Relaxed structures: Sc4CoNi3

In Sc4CoNi3, one Ni atom in 12 (site 2 of 2) was replaced by Al or Fe. All runs used one cell of 32 atoms, in which the atoms and the lattice relaxed.

Sc4CoNi3 (P4/mmm), spin-polarized, relaxed in PBEsol:
{"group": "P4/mmm", "cell": {"a": 3.096, "c": 12.565}, "sites": [["Co", "1c", 0.5, 0.5, 0], ["Ni", "1d", 0.5, 0.5, 0.5], ["Ni", "2h", 0.5, 0.5, 0.2488], ["Sc", "2g", 0, 0, 0.1217], ["Sc", "2g", 0, 0, 0.3747]]}

Al substituting for Ni (site 2 of 2) in Sc4CoNi3 (P4/mmm), 1 in 12, spin-polarized, relaxed in PBEsol:
{"group": "I4mm", "cell": {"a": 6.233, "c": 25.18}, "sites": [["Al", "2a", 0, 0, 0.3743], ["Co", "2a", 0, 0, 0.2515], ["Co", "2a", 0, 0, 0.7472], ["Co", "4b", 0, 0.5, 0.2481], ["Ni", "2a", 0, 0, 0.0042], ["Ni", "2a", 0, 0, 0.1247], ["Ni", "2a", 0, 0, 0.4966], ["Ni", "2a", 0, 0, 0.6264], ["Ni", "2a", 0, 0, 0.8739], ["Ni", "4b", 0, 0.5, 0.0025], ["Ni", "4b", 0, 0.5, 0.1253], ["Ni", "4b", 0, 0.5, 0.3745], ["Sc", "8c", 0.244, 0.244, 0.9394], ["Sc", "8c", 0.2446, 0.2446, 0.809], ["Sc", "8c", 0.2485, 0.2485, 0.5634], ["Sc", "8c", 0.2491, 0.2491, 0.1882]]}

Al substituting for Ni (site 2 of 2) in Sc4CoNi3 (P4/mmm), 1 in 12, spin-polarized, relaxed in r2SCAN (doubtful):
{"group": "I4mm", "cell": {"a": 6.376, "c": 24.985}, "sites": [["Al", "2a", 0, 0, 0.3747], ["Co", "2a", 0, 0, 0.2516], ["Co", "2a", 0, 0, 0.7476], ["Co", "4b", 0, 0.5, 0.2484], ["Ni", "2a", 0, 0, 0.0027], ["Ni", "2a", 0, 0, 0.1229], ["Ni", "2a", 0, 0, 0.4979], ["Ni", "2a", 0, 0, 0.6245], ["Ni", "2a", 0, 0, 0.8764], ["Ni", "4b", 0, 0.5, 0.0018], ["Ni", "4b", 0, 0.5, 0.1234], ["Ni", "4b", 0, 0.5, 0.3768], ["Sc", "8c", 0.2446, 0.2446, 0.8102], ["Sc", "8c", 0.2448, 0.2448, 0.9399], ["Sc", "8c", 0.2488, 0.2488, 0.563], ["Sc", "8c", 0.2495, 0.2495, 0.1872]]}

Fe substituting for Ni (site 2 of 2) in Sc4CoNi3 (P4/mmm), 1 in 12, spin-polarized, relaxed in PBEsol:
{"group": "I4mm", "cell": {"a": 6.185, "c": 25.091}, "sites": [["Co", "2a", 0, 0, 0.25], ["Co", "2a", 0, 0, 0.7499], ["Co", "4b", 0, 0.5, 0.2496], ["Fe", "2a", 0, 0, 0.3757], ["Ni", "2a", 0, 0, 0.0004], ["Ni", "2a", 0, 0, 0.1265], ["Ni", "2a", 0, 0, 0.4993], ["Ni", "2a", 0, 0, 0.6245], ["Ni", "2a", 0, 0, 0.8741], ["Ni", "4b", 0, 0.5, 0.0006], ["Ni", "4b", 0, 0.5, 0.1254], ["Ni", "4b", 0, 0.5, 0.3742], ["Sc", "8c", 0.248, 0.248, 0.3113], ["Sc", "8c", 0.2481, 0.2481, 0.4365], ["Sc", "8c", 0.2495, 0.2495, 0.6894], ["Sc", "8c", 0.2498, 0.2498, 0.0627]]}

Fe substituting for Ni (site 2 of 2) in Sc4CoNi3 (P4/mmm), 1 in 12, spin-polarized, relaxed in r2SCAN (doubtful):
{"group": "I4mm", "cell": {"a": 6.333, "c": 24.924}, "sites": [["Co", "2a", 0, 0, 0.2492], ["Co", "2a", 0, 0, 0.7495], ["Co", "4b", 0, 0.5, 0.2492], ["Fe", "2a", 0, 0, 0.3768], ["Ni", "2a", 0, 0, 0.0006], ["Ni", "2a", 0, 0, 0.1237], ["Ni", "2a", 0, 0, 0.5009], ["Ni", "2a", 0, 0, 0.6234], ["Ni", "2a", 0, 0, 0.8764], ["Ni", "4b", 0, 0.5, 0.0008], ["Ni", "4b", 0, 0.5, 0.1236], ["Ni", "4b", 0, 0.5, 0.3763], ["Sc", "8c", 0.2477, 0.2477, 0.3121], ["Sc", "8c", 0.2484, 0.2484, 0.4374], ["Sc", "8c", 0.2498, 0.2498, 0.688], ["Sc", "8c", 0.2499, 0.2499, 0.0624]]}
